Relaxed structures: Ru2Ni6InSi15

A second In atom was put on Si sites at different distances from the first, in In-doped RuNi3Si8. All runs used one cell of 24 atoms, in which the atoms and the lattice relaxed.

Ru2Ni6InSi15 (Cm), relaxed in PBEsol:
{"group": "Cm", "cell": {"a": 11.071, "b": 7.74, "c": 7.717, "beta": 90.26}, "sites": [["In", "2a", 0.13, 0, 0.2432], ["Ni", "2a", 0.0001, 0.5, 0.5002], ["Ni", "2a", 0.4935, 0.5, 0.9852], ["Ni", "4b", 0.2483, 0.248, 0.7486], ["Ni", "4b", 0.2578, 0.2636, 0.2518], ["Ru", "2a", 0.4933, 0.5, 0.5184], ["Ru", "2a", 0.499, 0, 0.9976], ["Si", "2a", 0.1268, 0.5, 0.7429], ["Si", "2a", 0.1277, 0.5, 0.2564], ["Si", "2a", 0.1286, 0, 0.7587], ["Si", "2a", 0.3641, 0.5, 0.7569], ["Si", "2a", 0.3714, 0, 0.7421], ["Si", "2a", 0.3774, 0.5, 0.245], ["Si", "2a", 0.3785, 0, 0.2565], ["Si", "4b", 0.1259, 0.2579, 0.5015], ["Si", "4b", 0.1278, 0.249, 0.9944], ["Si", "4b", 0.3718, 0.2561, 0.9986], ["Si", "4b", 0.3731, 0.2434, 0.5036]]}

RuNi3InSi7 (P1), close pair, relaxed in PBEsol:
24
Lattice="-2.7444 2.7295 5.6136 2.7665 -2.7831 5.6517 5.466 5.4678 -0.0161" pbc="T T T"
In 1.395 1.317 1.477
Si 4.17 4.065 1.48
Ni 2.641 5.353 2.814
Si 4.055 6.866 4.114
Si 1.393 1.417 4.238
Si 4.112 1.386 4.234
Si 4.039 4.036 4.153
Si 6.882 4.028 4.176
Si 1.429 4.068 4.255
Ru 5.372 5.517 5.499
Ni 2.699 8.038 5.48
Ni 2.744 2.699 5.623
Si 4.061 1.377 7.028
Si 1.434 4.049 7.034
Si 4.049 4.028 7.034
Si 1.412 1.395 7.056
In 6.847 4.039 7.052
Si 4.056 6.783 7.066
Ni 2.735 5.421 8.434
Ni 0.105 2.635 8.548
Ni 2.764 0.131 8.577
Si 4.153 4.075 9.699
Si 1.357 1.307 9.903
Ru 2.863 2.804 11.194

RuNi3InSi7 (Amm2), middle pair, relaxed in PBEsol:
{"group": "Amm2", "cell": {"a": 7.717, "b": 7.868, "c": 11.211}, "sites": [["In", "4c", 0.2627, 0, 0.1309], ["Ni", "2a", 0, 0, 0.5014], ["Ni", "2b", 0.5, 0, 0.9811], ["Ni", "8f", 0.2464, 0.2389, 0.7556], ["Ru", "2a", 0, 0, 0.9849], ["Ru", "2b", 0.5, 0, 0.4986], ["Si", "4c", 0.2418, 0, 0.3766], ["Si", "4c", 0.2425, 0, 0.6295], ["Si", "4c", 0.2543, 0, 0.8684], ["Si", "4d", 0, 0.2408, 0.375], ["Si", "4d", 0, 0.2412, 0.6237], ["Si", "4e", 0.5, 0.2412, 0.63], ["Si", "4e", 0.5, 0.2463, 0.8715]]}

RuNi3InSi7 (Cmc21), far pair, relaxed in PBEsol:
{"group": "Cmc2_1", "cell": {"a": 7.806, "b": 11.209, "c": 7.774}, "sites": [["In", "4a", 0, 0.3805, 0.2424], ["Ni", "4a", 0, 0.2428, 0.9863], ["Ni", "8b", 0.2385, 0.0095, 0.2492], ["Ru", "4a", 0, 0.244, 0.5175], ["Si", "4a", 0, 0.114, 0.7568], ["Si", "4a", 0, 0.1267, 0.2453], ["Si", "4a", 0, 0.3733, 0.7595], ["Si", "8b", 0.2423, 0.1233, 0.9997], ["Si", "8b", 0.2495, 0.3777, 0.9972]]}
